Relaxed structures: Ag3HfF7

In Ag3HfF7, every Hf atom was replaced by Ti or Zr. Each began in the structure of Ag3HfF7, and the atoms and the lattice relaxed within its symmetry.

Ag3HfF7 (Cm), relaxed in LC-ωPBE:
{"group": "Cm", "cell": {"a": 8.086, "b": 7.791, "c": 6.759, "beta": 125.26}, "sites": [["Ag", "2a", 0.0215, 0, 0.0929], ["Ag", "4b", 0.0179, 0.2594, 0.5919], ["F", "2a", 0.1551, 0.5, 0.8789], ["F", "2a", 0.3428, 0, 0.1739], ["F", "2a", 0.3795, 0.5, 0.3308], ["F", "4b", 0.148, 0.2912, 0.3387], ["F", "4b", 0.3852, 0.1856, 0.864], ["Hf", "2a", 0.0632, 0.5, 0.1126]]}

Ag3TiF7 (Cm), relaxed in r2SCAN:
{"group": "Cm", "cell": {"a": 7.61, "b": 7.376, "c": 6.114, "beta": 119.92}, "sites": [["Ag", "2a", 0.4809, 0.5, 0.9768], ["Ag", "4b", 0.4791, 0.2825, 0.3831], ["F", "2a", 0.1294, 0, 0.7084], ["F", "2a", 0.1309, 0.5, 0.7703], ["F", "2a", 0.3602, 0, 0.144], ["F", "4b", 0.1224, 0.3214, 0.1194], ["F", "4b", 0.3488, 0.2098, 0.669], ["Ti", "2a", 0.4336, 0, 0.8791]]}

Ag3TiF7 (Cm), relaxed in PBEsol:
{"group": "Cm", "cell": {"a": 7.513, "b": 7.483, "c": 6.09, "beta": 119.83}, "sites": [["Ag", "2a", 0.4894, 0.5, 0.9894], ["Ag", "4b", 0.4746, 0.294, 0.3747], ["F", "2a", 0.1244, 0, 0.7118], ["F", "2a", 0.1472, 0.5, 0.7923], ["F", "2a", 0.3589, 0, 0.1467], ["F", "4b", 0.1185, 0.3202, 0.1198], ["F", "4b", 0.3478, 0.1978, 0.656], ["Ti", "2a", 0.4338, 0, 0.8804]]}

Ag3TiF7 (Cm), relaxed in HSE06:
{"group": "Cm", "cell": {"a": 7.924, "b": 7.663, "c": 6.574, "beta": 125.08}, "sites": [["Ag", "2a", 0.4764, 0.5, 0.9105], ["Ag", "4b", 0.48, 0.2473, 0.3996], ["F", "2a", 0.13, 0, 0.6763], ["F", "2a", 0.1574, 0.5, 0.8436], ["F", "2a", 0.3453, 0, 0.1128], ["F", "4b", 0.1063, 0.3235, 0.1287], ["F", "4b", 0.3584, 0.1956, 0.6672], ["Ti", "2a", 0.4372, 0, 0.8877]]}

Ag3TiF7 (Cm), relaxed in LC-ωPBE:
{"group": "Cm", "cell": {"a": 7.95, "b": 7.595, "c": 6.611, "beta": 125.67}, "sites": [["Ag", "2a", 0.0238, 0, 0.0933], ["Ag", "4b", 0.0199, 0.2534, 0.6003], ["F", "2a", 0.1529, 0.5, 0.8865], ["F", "2a", 0.3364, 0, 0.1425], ["F", "2a", 0.3704, 0.5, 0.3219], ["F", "4b", 0.1422, 0.3075, 0.3381], ["F", "4b", 0.3972, 0.1805, 0.8732], ["Ti", "2a", 0.0623, 0.5, 0.111]]}

Ag3ZrF7 (Cm), relaxed in LC-ωPBE:
{"group": "Cm", "cell": {"a": 8.098, "b": 7.801, "c": 6.781, "beta": 125.49}, "sites": [["Ag", "2a", 0.022, 0, 0.0953], ["Ag", "4b", 0.0184, 0.2595, 0.5923], ["F", "2a", 0.1546, 0.5, 0.8781], ["F", "2a", 0.3395, 0, 0.1683], ["F", "2a", 0.3804, 0.5, 0.3313], ["F", "4b", 0.1481, 0.2921, 0.3406], ["F", "4b", 0.3861, 0.1871, 0.864], ["Zr", "2a", 0.0627, 0.5, 0.1118]]}

Ag3TiF7 (Cm), held on the lattice of Ag3HfF7, relaxed in r2SCAN (doubtful: two programs disagree under PBEsol):
{"group": "Cm", "cell": {"a": 7.724, "b": 7.581, "c": 6.256, "beta": 119.98}, "sites": [["Ag", "2a", 0.4879, 0.5, 0.97], ["Ag", "4b", 0.4752, 0.2838, 0.378], ["F", "2a", 0.1281, 0, 0.6961], ["F", "2a", 0.1505, 0.5, 0.81], ["F", "2a", 0.3481, 0, 0.1287], ["F", "4b", 0.1109, 0.3219, 0.1235], ["F", "4b", 0.3572, 0.1977, 0.6662], ["Ti", "2a", 0.4346, 0, 0.8814]]}

Ag3TiF7 (Cm), held on the lattice of Ag3HfF7, relaxed in PBEsol (doubtful: two programs disagree under PBEsol):
{"group": "Cm", "cell": {"a": 7.552, "b": 7.798, "c": 6.245, "beta": 119.76}, "sites": [["Ag", "2a", 0.4983, 0.5, 0.9897], ["Ag", "4b", 0.4699, 0.3014, 0.3653], ["F", "2a", 0.1195, 0, 0.6946], ["F", "2a", 0.1687, 0.5, 0.834], ["F", "2a", 0.3405, 0, 0.1248], ["F", "4b", 0.1075, 0.3244, 0.1257], ["F", "4b", 0.3598, 0.1841, 0.6575], ["Ti", "2a", 0.4341, 0, 0.8815]]}

Ag3TiF7 (Cm), held on the lattice of Ag3HfF7, relaxed in HSE06:
{"group": "Cm", "cell": {"a": 8.089, "b": 7.855, "c": 6.781, "beta": 125.49}, "sites": [["Ag", "2a", 0.0271, 0, 0.1054], ["Ag", "4b", 0.0223, 0.2521, 0.603], ["F", "2a", 0.1558, 0.5, 0.8922], ["F", "2a", 0.3265, 0, 0.12], ["F", "2a", 0.3674, 0.5, 0.3214], ["F", "4b", 0.1359, 0.3168, 0.3353], ["F", "4b", 0.4054, 0.1785, 0.8773], ["Ti", "2a", 0.0603, 0.5, 0.1081]]}

Ag3TiF7 (Cm), held on the lattice of Ag3HfF7, relaxed in LC-ωPBE:
{"group": "Cm", "cell": {"a": 8.096, "b": 7.798, "c": 6.794, "beta": 125.75}, "sites": [["Ag", "2a", 0.0261, 0, 0.1051], ["Ag", "4b", 0.0204, 0.2546, 0.5999], ["F", "2a", 0.1536, 0.5, 0.8898], ["F", "2a", 0.3292, 0, 0.1234], ["F", "2a", 0.3665, 0.5, 0.3187], ["F", "4b", 0.1384, 0.3159, 0.3375], ["F", "4b", 0.4053, 0.1793, 0.8791], ["Ti", "2a", 0.0606, 0.5, 0.1084]]}
